Relaxed structures: YbCr2Si2

In YbCr2Si2, one Yb atom in 5 was replaced by Ca, Zr or Lu. All runs used one cell of 25 atoms, in which the atoms and the lattice relaxed.

YbCr2Si2 (I4/mmm), spin-polarized, relaxed in MS1 (VASP) (doubtful):
{"group": "I4/mmm", "cell": {"a": 3.779, "c": 10.866}, "sites": [["Cr", "4d", 0, 0.5, 0.25], ["Si", "4e", 0, 0, 0.3871], ["Yb", "2a", 0, 0, 0]]}

Ca substituting for Yb in YbCr2Si2 (I4/mmm), 1 in 5, spin-polarized, relaxed in PBEsol (our DFT code):
{"group": "I4/m", "cell": {"a": 8.342, "c": 10.828}, "sites": [["Ca", "2a", 0, 0, 0], ["Cr", "4d", 0, 0.5, 0.25], ["Cr", "16i", 0.0968, 0.8022, 0.25], ["Si", "4e", 0, 0, 0.3897], ["Si", "16i", 0.1027, 0.3017, 0.1131], ["Yb", "8h", 0.1005, 0.3009, 0.5]]}

Ca substituting for Yb in YbCr2Si2 (I4/mmm), 1 in 5, spin-polarized, relaxed in r2SCAN (VASP) (doubtful):
{"group": "I4/m", "cell": {"a": 9.199, "c": 10.525}, "sites": [["Ca", "2a", 0, 0, 0], ["Cr", "4d", 0, 0.5, 0.25], ["Cr", "16i", 0.1001, 0.8001, 0.2504], ["Si", "4e", 0, 0, 0.3813], ["Si", "16i", 0.1, 0.3007, 0.1191], ["Yb", "8h", 0.0999, 0.2999, 0.5]]}

Zr substituting for Yb in YbCr2Si2 (I4/mmm), 1 in 5, spin-polarized, relaxed in PBEsol (our DFT code):
{"group": "I4/m", "cell": {"a": 8.299, "c": 10.748}, "sites": [["Cr", "4d", 0, 0.5, 0.25], ["Cr", "16i", 0.1084, 0.7956, 0.2503], ["Si", "4e", 0, 0, 0.3839], ["Si", "16i", 0.0937, 0.2977, 0.1104], ["Yb", "8h", 0.0997, 0.2975, 0.5], ["Zr", "2a", 0, 0, 0]]}

Zr substituting for Yb in YbCr2Si2 (I4/mmm), 1 in 5, spin-polarized, relaxed in r2SCAN (VASP) (doubtful):
{"group": "I4/m", "cell": {"a": 9.076, "c": 10.529}, "sites": [["Cr", "4d", 0, 0.5, 0.25], ["Cr", "16i", 0.1001, 0.8004, 0.2511], ["Si", "4e", 0, 0, 0.3856], ["Si", "16i", 0.0984, 0.294, 0.1157], ["Yb", "8h", 0.0989, 0.3002, 0.5], ["Zr", "2a", 0, 0, 0]]}

Lu substituting for Yb in YbCr2Si2 (I4/mmm), 1 in 5, spin-polarized, relaxed in PBEsol (our DFT code) (doubtful):
{"group": "I4/m", "cell": {"a": 8.318, "c": 10.776}, "sites": [["Cr", "4d", 0, 0.5, 0.25], ["Cr", "16i", 0.0992, 0.8008, 0.2496], ["Lu", "2a", 0, 0, 0], ["Si", "4e", 0, 0, 0.3887], ["Si", "16i", 0.1007, 0.3003, 0.1119], ["Yb", "8h", 0.1003, 0.3005, 0.5]]}

Lu substituting for Yb in YbCr2Si2 (I4/mmm), 1 in 5, spin-polarized, relaxed in r2SCAN (VASP) (doubtful):
{"group": "I4/m", "cell": {"a": 9.142, "c": 10.514}, "sites": [["Cr", "4d", 0, 0.5, 0.25], ["Cr", "16i", 0.0999, 0.8004, 0.2499], ["Lu", "2a", 0, 0, 0], ["Si", "4e", 0, 0, 0.3835], ["Si", "16i", 0.0995, 0.2978, 0.1176], ["Yb", "8h", 0.0992, 0.3, 0.5]]}
